Hf6GaSi (P-6m2)

This crystal was derived from Ti6GaSi (P-6m2) by replacing Ti by Hf.

Structure relaxed by r2SCAN in the program VASP. Relaxed separately: PBEsol (GPAW), the machine-learned potential PET-OMAD-S and TM (VASP).

Computing times, on virtual CPUs of a shared Intel Xeon server
Method | k-points | One run
r2SCAN (VASP) | 7×7×8 | not given
PBEsol (GPAW) | 7×7×8 | 2.8 min on 2 CPUs
TM (VASP) | 7×7×8 | not given
PET-OMAD-S | n/a | under 1 s on 1 CPU
One run is the wall time to compute the 8-atom cell from scratch, at fixed geometry with those k-points, plus any analysis of its bands, orbitals and charges, which differs between methods.

A machine-learned potential finds that this structure, once disturbed, distorts and gains at least 7 meV per atom. Optical values are for the mean permittivity over polarisations, from direct transitions, broadened by 0.1 eV or more, and lack excitons, local fields and phonons. They have a k-mesh of their own (10×10×12), which can leave them a few per cent off. Free electrons have Gaussian fillings of 0.2 eV here, and an assumed damping of 0.1 eV. In tests on known metals, the reflectance of orange or red light was typically 5 points off, but up to 30 in coloured ones such as copper and gold. In tests on known crystals, the index and extinction at 193 nm were typically 0.1 off, and at times 0.6. TM is Tao and Mo's meta-GGA, which comes from an expansion of the density matrix. The density of states is a broadened average over interpolated bands, and can be 20% or more from the value at the Fermi level itself.

The crystal is hexagonal (P-6m2). Its primitive cell in fractional coordinates:
a, b, c = 6.059, 6.059, 4.901 Å; α, β, γ = 90°, 90°, 120°
Si 0.3333 0.6667 0.5
Hf 0.4951 0.5049 0
Hf 0.0098 0.5049 0
Hf 0.4951 0.9902 0
Hf 0.8367 0.1633 0.5
Hf 0.3265 0.1633 0.5
Hf 0.8367 0.6735 0.5
Ga 0 0 0

Property | r2SCAN | PBEsol | PET-OMAD-S | TM
Formation energy (eV/atom) | −0.260 | −0.290 | −0.292 | −0.308
Volume per atom (Å³) | 19.48 | 19.19 | 19.15 | 19.18
Reflectance at 589 nm (%) | 50.6 | 50.8 | n/a | n/a
Refractive index at 589 nm | 3.13 | 3.22 | n/a | n/a
Extinction coefficient at 193 nm | 2.46 | 2.40 | n/a | n/a
Bulk modulus (GPa) | n/a | n/a | 115 | n/a
Density of states at E_F (states/eV per atom) | 0.45 | 0.56 | n/a | 0.53

It has no band gap in r2SCAN, and the states at the Fermi level are mainly Hf d.

At 0 K, PET-OMAD-S finds no imaginary vibration in a supercell of 64 atoms.